Relaxed structures: Mg2Ni3Si

One point defect at a time was put into Mg2Ni3Si: Ni-on-Si antisite; N interstitial. The perfect cell has 24 atoms. Its lattice was held, and the atoms relaxed.

Mg2Ni3Si (R-3m), relaxed in r2SCAN+rVV10:
{"group": "R-3m", "cell": {"a": 4.933, "c": 10.96}, "sites": [["Mg", "6c", 0, 0, 0.3748], ["Ni", "9d", 0, 0.5, 0.5], ["Si", "3a", 0, 0, 0]]}

A neutral Ni-on-Si antisite in Mg2Ni3Si (R-3m), 24-atom cell, relaxed in r2SCAN:
{"group": "R-3m", "cell": {"a": 9.895, "c": 10.978}, "sites": [["Mg", "6c", 0, 0, 0.3765], ["Mg", "18h", 0.0084, 0.5042, 0.6263], ["Ni", "3a", 0, 0, 0], ["Ni", "18g", 0, 0.2511, 0.5], ["Ni", "18h", 0.0822, 0.1644, 0.1739], ["Si", "9e", 0, 0.5, 0]]}

A neutral Ni-on-Si antisite in Mg2Ni3Si (R-3m), 24-atom cell, relaxed in PBEsol:
{"group": "R-3m", "cell": {"a": 9.88, "c": 10.96}, "sites": [["Mg", "6c", 0, 0, 0.3766], ["Mg", "18h", 0.0088, 0.5044, 0.6262], ["Ni", "3a", 0, 0, 0], ["Ni", "18g", 0, 0.2511, 0.5], ["Ni", "18h", 0.0822, 0.1644, 0.1739], ["Si", "9e", 0, 0.5, 0]]}

A neutral Ni-on-Si antisite in Mg2Ni3Si (R-3m), 24-atom cell, relaxed in r2SCAN+rVV10:
{"group": "R-3m", "cell": {"a": 9.866, "c": 10.96}, "sites": [["Mg", "6c", 0, 0, 0.3766], ["Mg", "18h", 0.0084, 0.5042, 0.6261], ["Ni", "3a", 0, 0, 0], ["Ni", "18g", 0, 0.2511, 0.5], ["Ni", "18h", 0.0822, 0.1644, 0.1737], ["Si", "9e", 0, 0.5, 0]]}

A neutral N interstitial in Mg2Ni3Si (R-3m), 24-atom cell, relaxed in r2SCAN:
25
Lattice="-4.9474 2.8564 -3.6593 4.9474 2.8564 -3.6593 0 -5.7128 -3.6593" pbc="T T T"
Ni 0.067 -1.322 -9.224
Ni -1.157 0.809 -9.155
Mg 2.492 -1.427 -7.779
Mg -2.5 -1.299 -7.816
Mg 0.151 2.884 -7.829
Si -0.22 -2.615 -7.434
Mg 0.044 0.101 -6.882
Ni 2.551 0.063 -5.553
Ni -1.197 2.202 -5.565
Ni 0.028 -4.201 -5.496
Ni -3.65 -2.067 -5.511
Ni -1.221 -2.037 -5.508
Ni 1.277 -2.037 -5.496
Ni -2.409 0.081 -5.511
Ni -3.654 2.197 -5.496
Ni 1.309 2.215 -5.522
Mg 0.107 0.155 -4.12
Si 0.062 -5.584 -3.706
Si 2.492 -1.375 -3.706
Si -2.442 -1.332 -3.671
Mg 2.848 1.326 -3.289
Mg 0.015 -2.751 -3.24
Mg -2.44 1.511 -3.222
N 1.18 2.289 -3.224
Ni -1.154 -0.641 -1.894

A neutral N interstitial in Mg2Ni3Si (R-3m), 24-atom cell, relaxed in PBEsol:
25
Lattice="-4.9401 2.8522 -3.6532 4.9401 2.8522 -3.6532 0 -5.7043 -3.6532" pbc="T T T"
Ni 0.073 -1.323 -9.214
Ni -1.158 0.803 -9.143
Mg 2.489 -1.424 -7.767
Mg -2.5 -1.295 -7.812
Mg 0.152 2.879 -7.82
Si -0.223 -2.609 -7.421
Mg 0.044 0.099 -6.872
Ni -1.189 2.195 -5.56
Ni 0.023 -4.193 -5.488
Ni -3.645 -2.063 -5.502
Ni -1.221 -2.033 -5.496
Ni 1.271 -2.03 -5.488
Ni -2.407 0.081 -5.502
Ni 2.544 0.063 -5.542
Ni -3.646 2.198 -5.49
Ni 1.306 2.212 -5.504
Mg 0.106 0.154 -4.114
Si 0.065 -5.578 -3.7
Si 2.492 -1.375 -3.7
Si -2.437 -1.331 -3.663
Mg 2.848 1.322 -3.285
Mg 0.013 -2.745 -3.234
Mg -2.435 1.51 -3.218
N 1.18 2.285 -3.197
Ni -1.154 -0.637 -1.889

A neutral N interstitial in Mg2Ni3Si (R-3m), 24-atom cell, relaxed in r2SCAN+rVV10:
25
Lattice="-4.9332 2.8482 -3.6533 4.9332 2.8482 -3.6533 0 -5.6964 -3.6533" pbc="T T T"
Ni 0.068 -1.318 -9.209
Ni -1.155 0.805 -9.141
Mg 2.484 -1.424 -7.767
Mg -2.495 -1.294 -7.806
Mg 0.15 2.875 -7.818
Si -0.224 -2.605 -7.42
Mg 0.044 0.101 -6.869
Ni -1.193 2.195 -5.556
Ni 0.028 -4.188 -5.489
Ni -3.639 -2.061 -5.501
Ni -1.218 -2.031 -5.496
Ni 1.273 -2.032 -5.489
Ni -2.402 0.081 -5.501
Ni 2.544 0.062 -5.544
Ni -3.643 2.193 -5.488
Ni 1.305 2.208 -5.507
Mg 0.107 0.156 -4.113
Si 0.063 -5.567 -3.7
Si 2.484 -1.372 -3.7
Si -2.436 -1.328 -3.663
Mg 2.844 1.32 -3.282
Mg 0.015 -2.743 -3.233
Mg -2.433 1.506 -3.215
N 1.179 2.281 -3.227
Ni -1.15 -0.64 -1.89
